Relaxed structures: CuRh2N2Cl2

Biaxial strain was applied to CuRh2N2Cl2 in the (11-20) plane. Positive strain is tensile. Indices refer to the conventional cell of the ordered crystal (R3m). The atoms and the rest of the lattice relaxed, so that the only stress is the imposed one.

CuRh2N2Cl2 (R3m), +0.75% biaxial strain in the (11-20) plane, relaxed in PBEsol (VASP):
{"group": "Cm", "cell": {"a": 10.826, "b": 6.159, "c": 6.824, "beta": 121.93}, "sites": [["Cl", "2a", 0.3676, 0, 0.099], ["Cl", "2a", 0.3758, 0.5, 0.135], ["Cl", "4b", 0.131, 0.2521, 0.1379], ["Cu", "2a", 0.228, 0, 0.6814], ["Cu", "2a", 0.4635, 0.5, 0.8962], ["N", "2a", 0.3601, 0.5, 0.5817], ["N", "2a", 0.3953, 0, 0.6314], ["N", "4b", 0.1172, 0.2771, 0.6301], ["Rh", "2a", 0.1178, 0.5, 0.854], ["Rh", "2a", 0.1405, 0.5, 0.4441], ["Rh", "4b", 0.4025, 0.2391, 0.4456]]}

CuRh2N2Cl2 (R3m), +1.5% biaxial strain in the (11-20) plane, relaxed in PBEsol (VASP):
{"group": "Cm", "cell": {"a": 10.907, "b": 6.118, "c": 6.874, "beta": 121.93}, "sites": [["Cl", "2a", 0.3697, 0, 0.1019], ["Cl", "2a", 0.3742, 0.5, 0.1323], ["Cl", "4b", 0.1316, 0.2515, 0.138], ["Cu", "2a", 0.2288, 0, 0.6811], ["Cu", "2a", 0.4614, 0.5, 0.8954], ["N", "2a", 0.3603, 0.5, 0.5826], ["N", "2a", 0.396, 0, 0.6318], ["N", "4b", 0.1163, 0.2771, 0.6296], ["Rh", "2a", 0.1174, 0.5, 0.8533], ["Rh", "2a", 0.141, 0.5, 0.4447], ["Rh", "4b", 0.4027, 0.2399, 0.4458]]}

CuRh2N2Cl2 (R3m), +2.25% biaxial strain in the (11-20) plane, relaxed in PBEsol (VASP) (doubtful):
{"group": "Cm", "cell": {"a": 10.988, "b": 6.08, "c": 6.925, "beta": 121.93}, "sites": [["Cl", "2a", 0.3726, 0, 0.1071], ["Cl", "2a", 0.3727, 0.5, 0.129], ["Cl", "4b", 0.1321, 0.2509, 0.1377], ["Cu", "2a", 0.2289, 0, 0.6797], ["Cu", "2a", 0.4594, 0.5, 0.8944], ["N", "2a", 0.3603, 0.5, 0.5832], ["N", "2a", 0.3968, 0, 0.6322], ["N", "4b", 0.1154, 0.2774, 0.6292], ["Rh", "2a", 0.1171, 0.5, 0.8526], ["Rh", "2a", 0.1418, 0.5, 0.4454], ["Rh", "4b", 0.4027, 0.2411, 0.4462]]}

CuRh2N2Cl2 (R3m), +2.25% biaxial strain in the (11-20) plane, other dimensions held, relaxed in PBEsol (VASP):
{"group": "Cm", "cell": {"a": 10.988, "b": 6.204, "c": 6.925, "beta": 121.93}, "sites": [["Cl", "2a", 0.3728, 0.5, 0.1294], ["Cl", "2a", 0.3736, 0, 0.115], ["Cl", "4b", 0.1305, 0.253, 0.1343], ["Cu", "2a", 0.2264, 0, 0.6765], ["Cu", "2a", 0.4625, 0.5, 0.8958], ["N", "2a", 0.3607, 0.5, 0.5837], ["N", "2a", 0.3963, 0, 0.6304], ["N", "4b", 0.116, 0.2787, 0.6287], ["Rh", "2a", 0.1166, 0.5, 0.8506], ["Rh", "2a", 0.1423, 0.5, 0.4464], ["Rh", "4b", 0.403, 0.2409, 0.4481]]}
